Crystal record: ZrTi2NiSi4 (Pmm2)

The starting structure is that of TiSi (Pmm2), with 1/4 of the Ti replaced by Ni and 1/4 of the Ti replaced by Zr in one ordered arrangement.

Structure relaxed by PBEsol in the program Quantum ESPRESSO. Relaxed separately: the machine-learned potential PET-OMat-S and r2SCAN (VASP).

Computing times, on virtual CPUs of a shared server
Method | k-points | One run
PBEsol (Quantum ESPRESSO) | 10×5×8 | 2.7 min on 8 CPUs
r2SCAN (VASP) | 10×5×8 | not given
PET-OMat-S | n/a | under 1 s on 1 CPU
One run is the wall time to compute the 8-atom cell from scratch, at fixed geometry with those k-points, plus any analysis of its bands, orbitals and charges, which differs between methods.

A machine-learned potential finds that this structure, once disturbed, distorts and gains at least 95 meV per atom. The density of states is a broadened average over interpolated bands, and can be 20% or more from the value at the Fermi level itself. The properties listed below are for a state with no moment on Ni.

The crystal is orthorhombic, Pmm2 (No. 25), with a = 3.651 Å, b = 7.143 Å, c = 4.459 Å. Its sites are Si 2g (0, 0.277, 0.523), 2h (1/2, 0.266, 0.118); Ti 1b (0, 1/2, 0.985), 1c (1/2, 0, 0.572); Ni 1d (1/2, 1/2, 0.498); Zr 1a (0, 0, 0.067).

At 0 K, PET-OMat-S finds it unstable against strain.

Property | PBEsol | PET-OMat-S | r2SCAN
Formation energy (eV/atom) | −0.529 | −0.464 | n/a
Volume per atom (Å³) | 14.54 | 15.11 | 14.95
Density of states at E_F (states/eV per atom) | 0.66 | n/a | 0.61

It has no band gap in PBEsol.